Crystal record: Sn2STe3 (P2/m)

Sn2STe3 was modelled from Sn2SSe3 (P2/m; itself made from SnSe2 by substitution) by replacing Se by Te.

Structure relaxed by PBE+D3(BJ) in the program VASP. Also run on that structure: LAK (VASP).

Computing times, on virtual CPUs of a shared server
Method | k-points | One run
PBE+D3(BJ) (VASP) | 5×8×3 | 2.7 min on 4 CPUs
LAK (VASP) | 5×8×3 | 7.3 min on 4 CPUs
One run is the wall time to compute the 12-atom cell from scratch, at fixed geometry with those k-points, plus any analysis of its bands, orbitals and charges, which differs between methods.

The density of states is a broadened average over interpolated bands, and can be 20% or more from the value at the Fermi level itself. The formation energy's elemental references include the S8 molecule.

The crystal is monoclinic (P2/m). Its primitive cell in extended XYZ format, in Å:
12
Lattice="7.1197 0 -0.0197 0 4.1111 0 -0.0566 0 11.5631" pbc="T T T"
S 4.705 0 10.202
S 2.358 0 1.342
Te 4.655 0 3.954
Te 5.929 2.056 1.795
Te 5.866 2.056 7.563
Te 1.197 2.056 3.98
Te 1.134 2.056 9.748
Te 2.408 0 7.589
Sn 0 0 0
Sn -0.028 0 5.782
Sn 3.56 2.056 -0.01
Sn 3.532 2.056 5.772

Property | PBE+D3(BJ) | LAK
Formation energy (eV/atom) | −0.187 | n/a
Volume per atom (Å³) | 28.20 | n/a
Density of states within 0.4 eV of E_F (states/eV per atom) | 0.50 | 0.37

It has no band gap in PBE+D3(BJ).